Ti2SnS3Se3 (P3m1)

This crystal was modelled from Hf2SnS3Se3 (P3m1; itself made from HfS2 by substitution) by replacing Hf by Ti.

How was it computed?
VASP relaxed the cell in r2SCAN+rVV10, with PBE PAW potentials (S, Ti_sv, Se, Sn_d), a 500 eV cutoff, Gaussian smearing of 0.1 eV. A copy was also relaxed with rev-vdW-DF2 (VASP).

Computing times, on virtual CPUs of a shared Intel Xeon server
Method | k-points | One run
r2SCAN+rVV10 (VASP) | 10×10×2 | 4.4 min on 2 CPUs
rev-vdW-DF2 (VASP) | 10×10×2 | 2.3 min on 4 CPUs
LAK (VASP) | 10×10×2 | 14 min on 1 CPU
HSE06 (VASP) | 10×10×2 | 18 min on 16 CPUs
One run is the wall time to compute the 9-atom cell from scratch, at fixed geometry with those k-points, plus any analysis of its bands, orbitals and charges, which differs between methods. HSE06 (VASP) takes its exact exchange from every second k-point along each axis.

The formation energy's elemental references include the S8 molecule. The density of states is a broadened average over interpolated bands, and can be 20% or more from the value at the Fermi level itself.

Where are the atoms?
The crystal is trigonal (P3m1). Its primitive cell in fractional coordinates:
a, b, c = 3.57, 3.57, 17.982 Å; α, β, γ = 90°, 90°, 120°
S 0.6667 0.3333 0.2534
S 0.3333 0.6667 0.087
S 0.6667 0.3333 0.9205
Se 0.6667 0.3333 0.5817
Se 0.3333 0.6667 0.4119
Se 0.3333 0.6667 0.7502
Sn 0 0 0.0039
Ti 0 0 0.3254
Ti 0 0 0.6659

What does the calculation predict?
Property | r2SCAN+rVV10 | rev-vdW-DF2
Formation energy (eV/atom) | −1.104 | −0.979
Volume per atom (Å³) | 22.06 | 21.72
Density of states at E_F (states/eV per atom) | 0.14 | 0.21

It has no band gap in r2SCAN+rVV10, and the states at the Fermi level are mainly Ti d.